Relaxed structures: Mg4Ag3

In Mg4Ag3, every Mg atom was replaced by Li, Zn or Hg. Each began in the structure of Mg4Ag3, and the atoms and the lattice relaxed within its symmetry.

Mg4Ag3 (I4/mmm), relaxed in r2SCAN (VASP):
{"group": "I4/mmm", "cell": {"a": 3.296, "c": 23.857}, "sites": [["Ag", "2a", 0, 0, 0], ["Ag", "4e", 0, 0, 0.1393], ["Mg", "4e", 0, 0, 0.2939], ["Mg", "4e", 0, 0, 0.4308]]}

Mg4Ag3 (I4/mmm), relaxed in PBEsol (VASP):
{"group": "I4/mmm", "cell": {"a": 3.271, "c": 23.936}, "sites": [["Ag", "2a", 0, 0, 0], ["Ag", "4e", 0, 0, 0.1385], ["Mg", "4e", 0, 0, 0.2945], ["Mg", "4e", 0, 0, 0.4311]]}

Li4Ag3 (I4/mmm), relaxed in PBEsol (VASP):
{"group": "I4/mmm", "cell": {"a": 3.148, "c": 21.621}, "sites": [["Ag", "2a", 0, 0, 0], ["Ag", "4e", 0, 0, 0.1408], ["Li", "4e", 0, 0, 0.29], ["Li", "4e", 0, 0, 0.4297]]}

Zn4Ag3 (I4/mmm), unstable to distortion according to a learned potential, relaxed in PBEsol (VASP):
{"group": "I4/mmm", "cell": {"a": 3.046, "c": 22.638}, "sites": [["Ag", "2a", 0, 0, 0], ["Ag", "4e", 0, 0, 0.1441], ["Zn", "4e", 0, 0, 0.2835], ["Zn", "4e", 0, 0, 0.4283]]}

Hg4Ag3 (I4/mmm), relaxed in PBEsol (VASP):
{"group": "I4/mmm", "cell": {"a": 3.087, "c": 28.388}, "sites": [["Ag", "2a", 0, 0, 0], ["Ag", "4e", 0, 0, 0.1393], ["Hg", "4e", 0, 0, 0.2904], ["Hg", "4e", 0, 0, 0.4305]]}

Li4Ag3 (I4/mmm), held on the lattice of Mg4Ag3, relaxed in r2SCAN (VASP):
{"group": "I4/mmm", "cell": {"a": 3.296, "c": 23.863}, "sites": [["Ag", "2a", 0, 0, 0], ["Ag", "4e", 0, 0, 0.13], ["Li", "4e", 0, 0, 0.3024], ["Li", "4e", 0, 0, 0.4348]]}

Li4Ag3 (I4/mmm), held on the lattice of Mg4Ag3, relaxed in PBEsol (VASP):
{"group": "I4/mmm", "cell": {"a": 3.272, "c": 23.925}, "sites": [["Ag", "2a", 0, 0, 0], ["Ag", "4e", 0, 0, 0.1293], ["Li", "4e", 0, 0, 0.3028], ["Li", "4e", 0, 0, 0.4347]]}
